Mg3Tl4Al2 (C2/m)

This crystal was built from Ca3Ga4Al2 (C2/m) by replacing Ga by Tl, then replacing Ca by Mg.

We optimised the atoms and lattice with plane-wave r2SCAN in VASP, keeping the symmetry. For comparison we relaxed it with PBEsol (VASP), the machine-learned potential MACE-MPA-0 and WC (GPAW).

Computing times, on virtual CPUs of a shared Intel Xeon server
Method | k-points | One run
r2SCAN (VASP) | 8×8×4 | not given
PBEsol (VASP) | 8×8×4 | not given
WC (GPAW) | 8×8×4 | 2.8 min on 8 CPUs
r2SCAN+rVV10 (VASP) | 8×8×4 | not given
MACE-MPA-0 | n/a | under 1 s on 1 CPU
One run is the wall time to compute the 9-atom cell from scratch, at fixed geometry with those k-points, plus any analysis of its bands, orbitals and charges, which differs between methods.

The cell's proportions changed by 23% as it relaxed. A machine-learned potential finds that this structure, once disturbed, distorts and gains at least 48 meV per atom. Optical values are for the mean permittivity over polarisations, from direct transitions, broadened by 0.1 eV or more, and lack excitons, local fields and phonons. They have a k-mesh of their own (12×12×6), which can leave them a few per cent off. Free electrons have Gaussian fillings of 0.2 eV here, and an assumed damping of 0.1 eV. In tests on known metals, the reflectance of orange or red light was typically 5 points off, but up to 30 in coloured ones such as copper and gold. In tests on known crystals, the index and extinction at 193 nm were typically 0.1 off, and at times 0.6. The density of states is a broadened average over interpolated bands, and can be 20% or more from the value at the Fermi level itself.

The crystal is monoclinic (C2/m). Its primitive cell in extended XYZ format, in Å:
9
Lattice="5.4755 -2.5572 -0.831 5.4755 2.5572 -0.831 -3.9348 0 8.1901" pbc="T T T"
Al 1.559 0 5.201
Al 5.457 0 1.327
Mg 0 0 0
Mg 2.401 0 2.131
Mg 4.615 0 4.397
Tl -0.664 0 3.207
Tl 7.68 0 3.321
Tl -0.392 0 7.289
Tl 7.409 0 -0.76

Property | r2SCAN | PBEsol | MACE-MPA-0 | WC
Formation energy (eV/atom) | 0.140 | 0.079 | 0.110 | 0.063
Volume per atom (Å³) | 23.63 | 23.30 | 24.85 | 23.24
Reflectance at 589 nm (%) | 84.0 | 84.4 | n/a | n/a
Refractive index at 589 nm | 1.52 | 1.43 | n/a | n/a
Extinction coefficient at 193 nm | 1.77 | 1.69 | n/a | n/a
Density of states within 0.4 eV of E_F (states/eV per atom) | 0.37 | 0.40 | n/a | 0.40

It has no band gap in r2SCAN.

At 0 K, MACE-MPA-0 finds a vibration that is very soft or unstable. In r2SCAN it is unstable against its elements.